Relaxed structures: GaS

The amount of Zn in GaS was varied, by putting it in place of one S atom in cells of 32 and 8 atoms. In each cell the atoms and the lattice relaxed.

GaS (P63/mmc), relaxed in LDA (VASP):
{"group": "P6_3/mmc", "cell": {"a": 3.54, "c": 15.085}, "sites": [["Ga", "4e", 0, 0, 0.1701], ["S", "4f", "1/3", "2/3", 0.0986]]}

Zn substituting for S in GaS (P63/mmc), 6.25% Zn, relaxed in r2SCAN+rVV10 (our DFT code):
{"group": "P3m1", "cell": {"a": 7.197, "c": 15.124}, "sites": [["Ga", "1b", "1/3", "2/3", 0.166], ["Ga", "1b", "1/3", "2/3", 0.327], ["Ga", "1b", "1/3", "2/3", 0.6769], ["Ga", "1b", "1/3", "2/3", 0.8399], ["Ga", "3d", 0.3331, 0.1666, 0.6737], ["Ga", "3d", 0.3342, 0.1671, 0.8344], ["Ga", "3d", 0.3367, 0.1683, 0.3257], ["Ga", "3d", 0.3377, 0.1689, 0.164], ["S", "1a", 0, 0, 0.3945], ["S", "1c", "2/3", "1/3", 0.6043], ["S", "1c", "2/3", "1/3", 0.9045], ["S", "3d", 0.0011, 0.5005, 0.0948], ["S", "3d", 0.0011, 0.5005, 0.3978], ["S", "3d", 0.1635, 0.3271, 0.9074], ["S", "3d", 0.1677, 0.3353, 0.6051], ["Zn", "1a", 0, 0, 0.0777]]}

Zn substituting for S in GaS (P63/mmc), 6.25% Zn, relaxed in rVV10 (our DFT code):
{"group": "P3m1", "cell": {"a": 7.349, "c": 15.12}, "sites": [["Ga", "1b", "1/3", "2/3", 0.1664], ["Ga", "1b", "1/3", "2/3", 0.3304], ["Ga", "1b", "1/3", "2/3", 0.6742], ["Ga", "1b", "1/3", "2/3", 0.8409], ["Ga", "3d", 0.3329, 0.1665, 0.6711], ["Ga", "3d", 0.3341, 0.167, 0.1635], ["Ga", "3d", 0.3342, 0.1671, 0.8347], ["Ga", "3d", 0.3356, 0.1678, 0.329], ["S", "1a", 0, 0, 0.3995], ["S", "1c", "2/3", "1/3", 0.6009], ["S", "1c", "2/3", "1/3", 0.9059], ["S", "3d", 0.0011, 0.5006, 0.0942], ["S", "3d", 0.0013, 0.5007, 0.4018], ["S", "3d", 0.1627, 0.3254, 0.9093], ["S", "3d", 0.1673, 0.3345, 0.6015], ["Zn", "1a", 0, 0, 0.0668]]}

Zn substituting for S in GaS (P63/mmc), 25% Zn, relaxed in r2SCAN+rVV10 (our DFT code):
8
Lattice="3.5726 0.0006 0.2072 -1.7858 3.0943 -0.2072 0.9081 -0.5243 15.0746" pbc="T T T"
Zn 0.814 1.595 1.107
Ga -1.05 2.671 2.331
Ga -1.193 2.754 4.76
S 0.529 1.76 5.989
S 2.134 0.833 9.197
Ga 3.858 -0.163 10.378
Ga 3.706 -0.074 12.799
S 1.857 0.993 13.795

Zn substituting for S in GaS (P63/mmc), 25% Zn, relaxed in LDA (VASP):
8
Lattice="3.5265 0.0009 0.2048 -1.7625 3.0545 -0.2048 0.9028 -0.5212 14.7863" pbc="T T T"
Zn 0.801 1.576 1.091
Ga -1.038 2.638 2.308
Ga -1.18 2.72 4.712
S 0.518 1.739 5.949
S 2.118 0.816 8.941
Ga 3.819 -0.166 10.134
Ga 3.667 -0.078 12.53
S 1.84 0.976 13.536
